Relaxed structures: HgZn3S3Te

In HgZn3S3Te, one Te atom in 4 was replaced by P, Se or I. All runs used one cell of 32 atoms, in which the atoms and the lattice relaxed.

HgZn3S3Te (P3m1), relaxed in r2SCAN+D4 (our DFT code):
{"group": "P3m1", "cell": {"a": 4.01, "c": 13.239}, "sites": [["Hg", "1c", "2/3", "1/3", 0.4888], ["S", "1a", 0, 0, 0.0706], ["S", "1a", 0, 0, 0.5662], ["S", "1c", "2/3", "1/3", 0.2975], ["Te", "1c", "2/3", "1/3", 0.821], ["Zn", "1a", 0, 0, 0.2468], ["Zn", "1a", 0, 0, 0.7398], ["Zn", "1c", "2/3", "1/3", 0.0194]]}

P substituting for Te in HgZn3S3Te (P3m1), 1 in 4, spin-polarized, relaxed in r2SCAN (our DFT code):
{"group": "P3m1", "cell": {"a": 7.938, "c": 13.285}, "sites": [["Hg", "1a", 0, 0, 0.5158], ["Hg", "3d", 0.0055, 0.5027, 0.51], ["P", "1a", 0, 0, 0.1779], ["S", "1a", 0, 0, 0.7039], ["S", "1c", "2/3", "1/3", 0.4338], ["S", "1c", "2/3", "1/3", 0.9281], ["S", "3d", 0.0014, 0.5007, 0.701], ["S", "3d", 0.1645, 0.3289, 0.4286], ["S", "3d", 0.1652, 0.3304, 0.9317], ["Te", "3d", 0.0041, 0.5021, 0.1792], ["Zn", "1a", 0, 0, 0.0014], ["Zn", "1c", "2/3", "1/3", 0.2621], ["Zn", "1c", "2/3", "1/3", 0.7522], ["Zn", "3d", 0.0008, 0.5004, 0.9801], ["Zn", "3d", 0.1491, 0.2982, 0.2548], ["Zn", "3d", 0.1665, 0.3331, 0.7562]]}

P substituting for Te in HgZn3S3Te (P3m1), 1 in 4, spin-polarized, relaxed in PBEsol (our DFT code):
{"group": "P3m1", "cell": {"a": 7.88, "c": 13.185}, "sites": [["Hg", "1a", 0, 0, 0.5155], ["Hg", "3d", 0.0048, 0.5024, 0.51], ["P", "1a", 0, 0, 0.1774], ["S", "1a", 0, 0, 0.7035], ["S", "1c", "2/3", "1/3", 0.4341], ["S", "1c", "2/3", "1/3", 0.9283], ["S", "3d", 0.0014, 0.5007, 0.7007], ["S", "3d", 0.1646, 0.3292, 0.4294], ["S", "3d", 0.165, 0.33, 0.9318], ["Te", "3d", 0.0052, 0.5026, 0.1792], ["Zn", "1a", 0, 0, 0.0004], ["Zn", "1c", "2/3", "1/3", 0.262], ["Zn", "1c", "2/3", "1/3", 0.7519], ["Zn", "3d", 0.0009, 0.5004, 0.9799], ["Zn", "3d", 0.149, 0.298, 0.2556], ["Zn", "3d", 0.1665, 0.3331, 0.7557]]}

P substituting for Te in HgZn3S3Te (P3m1), 1 in 4, spin-polarized, relaxed in r2SCAN+D4 (our DFT code):
{"group": "P3m1", "cell": {"a": 7.901, "c": 13.245}, "sites": [["Hg", "1a", 0, 0, 0.5161], ["Hg", "3d", 0.0056, 0.5028, 0.5104], ["P", "1a", 0, 0, 0.1774], ["S", "1a", 0, 0, 0.7039], ["S", "1c", "2/3", "1/3", 0.4338], ["S", "1c", "2/3", "1/3", 0.9281], ["S", "3d", 0.0014, 0.5007, 0.7011], ["S", "3d", 0.1645, 0.329, 0.4283], ["S", "3d", 0.1651, 0.3302, 0.9317], ["Te", "3d", 0.0042, 0.5021, 0.179], ["Zn", "1a", 0, 0, 0.001], ["Zn", "1c", "2/3", "1/3", 0.2623], ["Zn", "1c", "2/3", "1/3", 0.7521], ["Zn", "3d", 0.0007, 0.5004, 0.9801], ["Zn", "3d", 0.1491, 0.2981, 0.2548], ["Zn", "3d", 0.1665, 0.333, 0.7563]]}

P substituting for Te in HgZn3S3Te (P3m1), 1 in 4, spin-polarized, relaxed in HSE06 (VASP):
{"group": "P3m1", "cell": {"a": 7.981, "c": 13.32}, "sites": [["Hg", "1a", 0, 0, 0.5145], ["Hg", "3d", 0.0046, 0.5023, 0.509], ["P", "1a", 0, 0, 0.1784], ["S", "1a", 0, 0, 0.7026], ["S", "1c", "2/3", "1/3", 0.4351], ["S", "1c", "2/3", "1/3", 0.9282], ["S", "3d", 0.0013, 0.5006, 0.6999], ["S", "3d", 0.1647, 0.3294, 0.4309], ["S", "3d", 0.1653, 0.3306, 0.9316], ["Te", "3d", 0.0047, 0.5024, 0.1795], ["Zn", "1a", 0, 0, 0.0009], ["Zn", "1c", "2/3", "1/3", 0.2625], ["Zn", "1c", "2/3", "1/3", 0.7516], ["Zn", "3d", 0.001, 0.5005, 0.9796], ["Zn", "3d", 0.1492, 0.2985, 0.2561], ["Zn", "3d", 0.1665, 0.333, 0.7554]]}

Se substituting for Te in HgZn3S3Te (P3m1), 1 in 4, relaxed in r2SCAN (our DFT code):
{"group": "P3m1", "cell": {"a": 8.009, "c": 13.223}, "sites": [["Hg", "1a", 0, 0, 0.5148], ["Hg", "3d", 0.0047, 0.5023, 0.5089], ["S", "1a", 0, 0, 0.7045], ["S", "1c", "2/3", "1/3", 0.4356], ["S", "1c", "2/3", "1/3", 0.928], ["S", "3d", 0.0016, 0.5008, 0.7017], ["S", "3d", 0.1644, 0.3288, 0.4302], ["S", "3d", 0.1656, 0.3312, 0.9324], ["Se", "1a", 0, 0, 0.1796], ["Te", "3d", 0.5003, 0.0005, 0.1797], ["Zn", "1a", 0, 0, 0.9902], ["Zn", "1c", "2/3", "1/3", 0.2621], ["Zn", "1c", "2/3", "1/3", 0.7514], ["Zn", "3d", 0.1594, 0.3189, 0.255], ["Zn", "3d", 0.1667, 0.3335, 0.7553], ["Zn", "3d", 0.5008, 0.0015, 0.9815]]}

Se substituting for Te in HgZn3S3Te (P3m1), 1 in 4, relaxed in PBEsol (our DFT code):
{"group": "P3m1", "cell": {"a": 7.951, "c": 13.127}, "sites": [["Hg", "1a", 0, 0, 0.5143], ["Hg", "3d", 0.0045, 0.5022, 0.509], ["S", "1a", 0, 0, 0.7041], ["S", "1c", "2/3", "1/3", 0.4364], ["S", "1c", "2/3", "1/3", 0.928], ["S", "3d", 0.0016, 0.5008, 0.7015], ["S", "3d", 0.1646, 0.3292, 0.4309], ["S", "3d", 0.1656, 0.3312, 0.9324], ["Se", "1a", 0, 0, 0.1794], ["Te", "3d", 0.5002, 0.0004, 0.1794], ["Zn", "1a", 0, 0, 0.9897], ["Zn", "1c", "2/3", "1/3", 0.2628], ["Zn", "1c", "2/3", "1/3", 0.7509], ["Zn", "3d", 0.1594, 0.3187, 0.2557], ["Zn", "3d", 0.1667, 0.3333, 0.7549], ["Zn", "3d", 0.5007, 0.0015, 0.9809]]}

Se substituting for Te in HgZn3S3Te (P3m1), 1 in 4, relaxed in r2SCAN+D4 (our DFT code):
{"group": "P3m1", "cell": {"a": 7.973, "c": 13.18}, "sites": [["Hg", "1a", 0, 0, 0.5153], ["Hg", "3d", 0.005, 0.5025, 0.5092], ["S", "1a", 0, 0, 0.7048], ["S", "1c", "2/3", "1/3", 0.4358], ["S", "1c", "2/3", "1/3", 0.9279], ["S", "3d", 0.0016, 0.5008, 0.7018], ["S", "3d", 0.1643, 0.3286, 0.43], ["S", "3d", 0.1656, 0.3312, 0.9324], ["Se", "1a", 0, 0, 0.1792], ["Te", "3d", 0.5003, 0.0006, 0.1794], ["Zn", "1a", 0, 0, 0.9901], ["Zn", "1c", "2/3", "1/3", 0.2625], ["Zn", "1c", "2/3", "1/3", 0.7512], ["Zn", "3d", 0.1594, 0.3188, 0.2549], ["Zn", "3d", 0.1668, 0.3335, 0.7554], ["Zn", "3d", 0.5008, 0.0016, 0.9813]]}

Se substituting for Te in HgZn3S3Te (P3m1), 1 in 4, relaxed in HSE06 (our DFT code):
{"group": "P3m1", "cell": {"a": 8.054, "c": 13.249}, "sites": [["Hg", "1a", 0, 0, 0.5127], ["Hg", "3d", 0.0038, 0.5019, 0.5078], ["S", "1a", 0, 0, 0.7027], ["S", "1c", "2/3", "1/3", 0.4373], ["S", "1c", "2/3", "1/3", 0.9282], ["S", "3d", 0.0015, 0.5007, 0.7005], ["S", "3d", 0.1648, 0.3297, 0.4325], ["S", "3d", 0.1656, 0.3312, 0.9323], ["Se", "1a", 0, 0, 0.1807], ["Te", "3d", 0.5002, 0.0003, 0.1803], ["Zn", "1a", 0, 0, 0.9901], ["Zn", "1c", "2/3", "1/3", 0.2625], ["Zn", "1c", "2/3", "1/3", 0.7508], ["Zn", "3d", 0.1596, 0.3191, 0.256], ["Zn", "3d", 0.1666, 0.3332, 0.7544], ["Zn", "3d", 0.5007, 0.0014, 0.9813]]}

I substituting for Te in HgZn3S3Te (P3m1), 1 in 4, relaxed in r2SCAN (our DFT code):
{"group": "P3m1", "cell": {"a": 8.062, "c": 13.452}, "sites": [["Hg", "1a", 0, 0, 0.5156], ["Hg", "3d", 0.0014, 0.5007, 0.5124], ["I", "1a", 0, 0, 0.1766], ["S", "1a", 0, 0, 0.7073], ["S", "1c", "2/3", "1/3", 0.4357], ["S", "1c", "2/3", "1/3", 0.929], ["S", "3d", 0.0001, 0.5001, 0.7038], ["S", "3d", 0.1661, 0.3323, 0.4331], ["S", "3d", 0.1677, 0.3354, 0.9298], ["Te", "3d", 0.5025, 0.005, 0.1774], ["Zn", "1a", 0, 0, 0.9559], ["Zn", "1c", "2/3", "1/3", 0.2667], ["Zn", "1c", "2/3", "1/3", 0.7532], ["Zn", "3d", 0.1681, 0.3361, 0.7532], ["Zn", "3d", 0.1776, 0.3553, 0.2653], ["Zn", "3d", 0.501, 0.0021, 0.9783]]}

I substituting for Te in HgZn3S3Te (P3m1), 1 in 4, relaxed in PBEsol (our DFT code):
{"group": "P3m1", "cell": {"a": 8.012, "c": 13.303}, "sites": [["Hg", "1a", 0, 0, 0.5148], ["Hg", "3d", 0.0013, 0.5006, 0.5126], ["I", "1a", 0, 0, 0.1769], ["S", "1a", 0, 0, 0.7059], ["S", "1c", "2/3", "1/3", 0.4374], ["S", "1c", "2/3", "1/3", 0.9292], ["S", "3d", 0.0002, 0.5001, 0.7035], ["S", "3d", 0.1662, 0.3323, 0.4348], ["S", "3d", 0.1677, 0.3354, 0.9301], ["Te", "3d", 0.5027, 0.0055, 0.1772], ["Zn", "1a", 0, 0, 0.9565], ["Zn", "1c", "2/3", "1/3", 0.2673], ["Zn", "1c", "2/3", "1/3", 0.7524], ["Zn", "3d", 0.1678, 0.3356, 0.7525], ["Zn", "3d", 0.1771, 0.3541, 0.2654], ["Zn", "3d", 0.501, 0.002, 0.977]]}

I substituting for Te in HgZn3S3Te (P3m1), 1 in 4, relaxed in r2SCAN+D4 (our DFT code):
{"group": "P3m1", "cell": {"a": 8.025, "c": 13.405}, "sites": [["Hg", "1a", 0, 0, 0.5164], ["Hg", "3d", 0.0019, 0.5009, 0.5127], ["I", "1a", 0, 0, 0.1758], ["S", "1a", 0, 0, 0.7078], ["S", "1c", "2/3", "1/3", 0.4359], ["S", "1c", "2/3", "1/3", 0.9289], ["S", "3d", 0.0002, 0.5001, 0.704], ["S", "3d", 0.1659, 0.3318, 0.4328], ["S", "3d", 0.1678, 0.3356, 0.93], ["Te", "3d", 0.5026, 0.0052, 0.1769], ["Zn", "1a", 0, 0, 0.9565], ["Zn", "1c", "2/3", "1/3", 0.2669], ["Zn", "1c", "2/3", "1/3", 0.753], ["Zn", "3d", 0.1681, 0.3361, 0.7533], ["Zn", "3d", 0.1774, 0.3548, 0.265], ["Zn", "3d", 0.501, 0.0021, 0.9782]]}

I substituting for Te in HgZn3S3Te (P3m1), 1 in 4, relaxed in HSE06 (our DFT code):
{"group": "P3m1", "cell": {"a": 8.118, "c": 13.448}, "sites": [["Hg", "1a", 0, 0, 0.513], ["Hg", "3d", 0.0012, 0.5006, 0.5112], ["I", "1a", 0, 0, 0.1788], ["S", "1a", 0, 0, 0.7058], ["S", "1c", "2/3", "1/3", 0.4384], ["S", "1c", "2/3", "1/3", 0.929], ["S", "3d", 0.0001, 0.5001, 0.7025], ["S", "3d", 0.1666, 0.3333, 0.4358], ["S", "3d", 0.1676, 0.3352, 0.9299], ["Te", "3d", 0.5026, 0.0052, 0.1783], ["Zn", "1a", 0, 0, 0.9536], ["Zn", "1c", "2/3", "1/3", 0.268], ["Zn", "1c", "2/3", "1/3", 0.7518], ["Zn", "3d", 0.168, 0.3359, 0.7518], ["Zn", "3d", 0.1777, 0.3554, 0.2664], ["Zn", "3d", 0.5012, 0.0024, 0.978]]}
